Relaxed structures: PbTiO3

The amount of Al in PbTiO3 was varied, by putting it in place of one Pb atom in cells of 30 and 20 atoms. In each cell the atoms and the lattice relaxed.

Al substituting for Pb in PbTiO3 (P4mm), 25% Al, relaxed in PBEsol (Quantum ESPRESSO) (doubtful):
20
Lattice="3.8753 3.8753 4.2173 -3.8753 3.8757 -4.2176 -3.8757 3.8753 4.2176" pbc="T T T"
Al -3.875 3.876 -2.613
Ti -1.91 1.91 -1.806
Ti -5.841 5.841 -1.806
Ti -1.91 5.841 -1.806
O -2.066 2.067 -0.052
O -5.684 5.685 -0.052
O -2.067 5.684 -0.052
Pb 0 3.875 0.397
Pb -3.876 7.751 0.397
O 0 1.789 1.88
O 0 5.962 1.88
O -5.962 7.751 1.88
O -1.789 7.751 1.88
O -1.858 3.875 2.146
O 1.857 3.875 2.147
O -3.876 5.894 2.146
O -3.876 9.608 2.147
Ti -1.966 5.786 2.411
O -1.81 5.941 4.165
Pb -0.001 7.75 4.789
